Crystal record: La2Au6SnSiAl2 (C2/m)

La2Au6SnSiAl2 was derived from LaAu3GaAl (P2/m; itself made from LaAg3Al2 by substitution) by replacing Ga by Si, then replacing 50% of the Si by Sn in an ordered pattern.

GPAW relaxed the cell in PBE, with GPAW's PBE PAW data sets, plane waves to 550 eV, Gaussian smearing of 0.1 eV. A copy was also relaxed with the machine-learned potential PET-OMAD-S.

Computing times, on virtual CPUs of a shared server
Method | k-points | One run
PBE (GPAW) | 7×5×5 | 5.6 min on 8 CPUs
r2SCAN (VASP) | 7×5×5 | not given
PET-OMAD-S | n/a | under 1 s on 1 CPU
One run is the wall time to compute the 12-atom cell from scratch, at fixed geometry with those k-points, plus any analysis of its bands, orbitals and charges, which differs between methods.

A machine-learned potential finds that this structure, once disturbed, distorts and gains at least 18 meV per atom. The density of states is a broadened average over interpolated bands, and can be 20% or more from the value at the Fermi level itself.

Monoclinic, C2/m (No. 12), with a = 11.099 Å, b = 9.108 Å, c = 5.857 Å, β = 121.4°
Al 4i (0.2467, 0, 0.468)
Sn 2b (0, 1/2, 0)
Si 2a (0, 0, 0)
La 4e (1/4, 1/4, 0)
Au 8j (0.0958, 0.244, 0.341), 2d (0, 1/2, 1/2), 2c (0, 0, 1/2)

Formation energy (eV/atom): PBE gives −0.557, PET-OMAD-S gives −0.587
Volume per atom (Å³): PBE gives 21.06, PET-OMAD-S gives 19.93
Bulk modulus (GPa): PET-OMAD-S gives 103
Density of states within 0.4 eV of E_F (states/eV per atom): PBE gives 0.39

It has no band gap in PBE.

At 0 K, PET-OMAD-S finds it unstable, with imaginary vibration at the zone centre (down to 38i cm⁻¹).